Computed properties of FeLa2TiO6 (P21/c)

This crystal was modelled from MgLa2TiO6 (P21/c) by replacing Mg by Fe.

We optimised the atoms and lattice with plane-wave HSE06, keeping the symmetry. For comparison we relaxed it with r2SCAN and the machine-learned potential SevenNet-l3i5.

Computing times, on virtual CPUs of a shared Intel Xeon server
Method | k-points | One run
HSE06 | 8×6×4 | 4.2 min on 16 CPUs
r2SCAN | 8×6×4 | 4.5 min on 12 CPUs
r2SCAN+rVV10 | 8×6×4 | 4.5 min on 8 CPUs
SevenNet-l3i5 | n/a | 1.4 s on 1 CPU
One run is the wall time to compute the 20-atom cell from scratch, at fixed geometry with those k-points, plus any analysis of its bands, orbitals and charges, which differs between methods.

Bulk FeLa2TiO6 was computed with parallel spins. At its relaxed geometry under PBEsol, one antiparallel start ends about 70 meV per magnetic atom higher, and no other order was tried.

The crystal is monoclinic (P21/c). Its primitive cell in POSCAR format:
FeLa2TiO6
1.0
5.5802 0 -0.026
0 5.7211 0
-5.6111 0 7.813
O Fe Ti La
12 2 2 4
Direct
0.1693 0.5217 0.7561
0.8307 0.4783 0.2439
0.8307 0.0217 0.7439
0.1693 0.9783 0.2561
0.2647 0.1919 0.545
0.7353 0.8081 0.455
0.7353 0.6919 0.955
0.2647 0.3081 0.045
0.3538 0.7179 0.545
0.6462 0.2821 0.455
0.6462 0.2179 0.955
0.3538 0.7821 0.045
0 0.5 0.5
0 0 0
0.5 0.5 0
0.5 0 0.5
0.2602 0.552 0.2485
0.7398 0.448 0.7515
0.7398 0.052 0.2515
0.2602 0.948 0.7485

At 0 K, SevenNet-l3i5 finds no imaginary vibration in a supercell of 80 atoms.

Property | HSE06 | r2SCAN | SevenNet-l3i5
Band gap (eV) | 2.32 | 0.24 | n/a
Formation energy (eV/atom) | −3.151 | −3.224 | n/a
Spin moment per atom (μB) | 0.40 | 0.40 | n/a
Volume per atom (Å³) | 12.43 | 12.38 | 12.81
Bulk modulus (GPa) | n/a | n/a | 134